Relaxed structures: AgBS2

In AgBS2, a fraction x of the S atoms was replaced by Se. Every composition used one cell of 8 atoms with 4 of these sites, and the atoms and the lattice relaxed.

AgBS2 (C2/c), relaxed in vdW-DF3-opt1 (Quantum ESPRESSO):
{"group": "C2/c", "cell": {"a": 7.603, "b": 8.633, "c": 5.185, "beta": 119.07}, "sites": [["Ag", "4e", 0, 0.0836, 0.25], ["B", "4e", 0, 0.4936, 0.25], ["S", "8f", 0.1491, 0.3808, 0.6132]]}

AgBS2 (C2/c), relaxed in r2SCAN+rVV10 (our DFT code) (doubtful: it relaxed to a cell whose proportions differ from the given one's by over 8%):
{"group": "C2/c", "cell": {"a": 7.74, "b": 8.543, "c": 5.174, "beta": 120.53}, "sites": [["Ag", "4e", 0, 0.0859, 0.25], ["B", "4e", 0, 0.4943, 0.25], ["S", "8f", 0.1496, 0.3806, 0.6196]]}

AgBS2 (C2/c), relaxed in PBEsol0 (VASP):
{"group": "C2/c", "cell": {"a": 7.457, "b": 9.073, "c": 5.18, "beta": 117.22}, "sites": [["Ag", "4e", 0, 0.1021, 0.75], ["B", "4e", 0, 0.4965, 0.75], ["S", "8f", 0.1447, 0.3871, 0.099]]}

AgBS2 (C2/c), relaxed in HSE06 (VASP) (doubtful: it relaxed to a cell whose proportions differ from the given one's by over 8%):
{"group": "C2/c", "cell": {"a": 7.349, "b": 9.824, "c": 5.225, "beta": 114.74}, "sites": [["Ag", "4e", 0, 0.0977, 0.75], ["B", "4e", 0, 0.498, 0.75], ["S", "8f", 0.1417, 0.3944, 0.0855]]}

Ag2B2SeS3 (P1), relaxed in PBEsol (our DFT code):
8
Lattice="5.8983 -0.0181 -0.1061 -0.9656 5.759 0.0867 -1.6507 -1.7899 4.6577" pbc="T T T"
S 2.249 4.196 0.447
Ag 4.874 0.062 1.057
B 2.079 2.397 1.117
S 0.331 1.983 1.819
Se 3.1 1.879 2.836
B 1.16 1.546 3.487
Ag -1.656 3.978 3.627
S 0.99 -0.235 4.162

Ag2B2SeS3 (P1), relaxed in HSE06 (VASP) (doubtful: it relaxed to a cell whose proportions differ from the given one's by over 8%):
8
Lattice="6.2608 -0.3751 -0.0017 -1.3692 6.0038 0.1231 -1.5603 -1.7075 4.7685" pbc="T T T"
S 2.22 4.147 0.468
Ag 5.131 -0.169 1.214
B 2.057 2.383 1.213
S 0.349 1.992 2.003
Se 3.131 1.838 2.891
B 1.226 1.539 3.643
Ag -1.848 4.161 3.734
S 1.059 -0.206 4.393

AgBSeS (Cc), relaxed in PBEsol (our DFT code):
{"group": "Cc", "cell": {"a": 7.664, "b": 9.07, "c": 5.326, "beta": 117.82}, "sites": [["Ag", "4a", 0.4929, 0.4217, 0.2381], ["B", "4a", 0.0072, 0.4936, 0.7579], ["S", "4a", 0.1505, 0.3942, 0.1103], ["Se", "4a", 0.3494, 0.1289, 0.8937]]}

AgBSeS (Cc), relaxed in vdW-DF3-opt1 (Quantum ESPRESSO):
{"group": "Cc", "cell": {"a": 7.811, "b": 8.729, "c": 5.316, "beta": 119.91}, "sites": [["Ag", "4a", 0.0063, 0.0718, 0.2583], ["B", "4a", 0.4925, 0.0081, 0.7427], ["S", "4a", 0.3475, 0.1116, 0.3782], ["Se", "4a", 0.1536, 0.3677, 0.6208]]}

AgBSeS (Cc), relaxed in LDA (GPAW):
{"group": "Cc", "cell": {"a": 7.687, "b": 8.567, "c": 5.266, "beta": 119.38}, "sites": [["Ag", "4a", 0.4922, 0.4276, 0.2353], ["B", "4a", 0.0081, 0.492, 0.7597], ["S", "4a", 0.1539, 0.389, 0.122], ["Se", "4a", 0.3458, 0.1335, 0.8831]]}

AgBSeS (Cc), relaxed in PBEsol0 (VASP):
{"group": "Cc", "cell": {"a": 7.678, "b": 9.219, "c": 5.324, "beta": 117.74}, "sites": [["Ag", "4a", 0.0084, 0.0934, 0.2695], ["B", "4a", 0.4923, 0.0046, 0.7396], ["S", "4a", 0.352, 0.1041, 0.3912], ["Se", "4a", 0.1472, 0.3739, 0.5996]]}

AgBSeS (Cc), relaxed in HSE06 (VASP) (doubtful: it relaxed to a cell whose proportions differ from the given one's by over 8%):
{"group": "Cc", "cell": {"a": 7.525, "b": 10.198, "c": 5.376, "beta": 114.6}, "sites": [["Ag", "4a", 0.0065, 0.088, 0.2595], ["B", "4a", 0.4937, 0.0023, 0.7441], ["S", "4a", 0.3562, 0.095, 0.4117], ["Se", "4a", 0.1436, 0.383, 0.5847]]}

Ag2B2Se3S (P1), relaxed in PBEsol (our DFT code):
8
Lattice="5.9832 0.126 -0.1403 -0.8541 5.8049 0.0031 -1.737 -1.9334 4.7356" pbc="T T T"
Se 2.305 4.414 0.476
Ag 5.171 -0.034 1.067
B 2.172 2.442 1.066
Se 0.251 2.043 1.716
Se 3.116 1.921 2.825
B 1.179 1.544 3.483
Ag -1.601 3.904 3.621
S 0.975 -0.244 4.14

AgBSe2 (C2/c), relaxed in PBEsol (our DFT code):
{"group": "C2/c", "cell": {"a": 7.968, "b": 8.828, "c": 5.479, "beta": 120.66}, "sites": [["Ag", "4e", 0, 0.0608, 0.25], ["B", "4e", 0, 0.4906, 0.25], ["Se", "8f", 0.156, 0.3748, 0.6261]]}

AgBSe2 (C2/c), relaxed in vdW-DF3-opt1 (Quantum ESPRESSO):
{"group": "C2/c", "cell": {"a": 8.067, "b": 8.581, "c": 5.472, "beta": 122.34}, "sites": [["Ag", "4e", 0, 0.0517, 0.25], ["B", "4e", 0, 0.4901, 0.25], ["Se", "8f", 0.1585, 0.3713, 0.6363]]}

AgBSe2 (C2/c), relaxed in r2SCAN+rVV10 (our DFT code) (doubtful: it relaxed to a cell whose proportions differ from the given one's by over 8%):
{"group": "C2/c", "cell": {"a": 8.264, "b": 8.426, "c": 5.49, "beta": 124.54}, "sites": [["Ag", "4e", 0, 0.045, 0.75], ["B", "4e", 0, 0.492, 0.75], ["Se", "8f", 0.1599, 0.3693, 0.1454]]}

AgBSe2 (C2/c), relaxed in PBEsol0 (VASP):
{"group": "C2/c", "cell": {"a": 7.977, "b": 9.007, "c": 5.487, "beta": 120.19}, "sites": [["Ag", "4e", 0, 0.0783, 0.75], ["B", "4e", 0, 0.4927, 0.75], ["Se", "8f", 0.152, 0.3778, 0.1192]]}
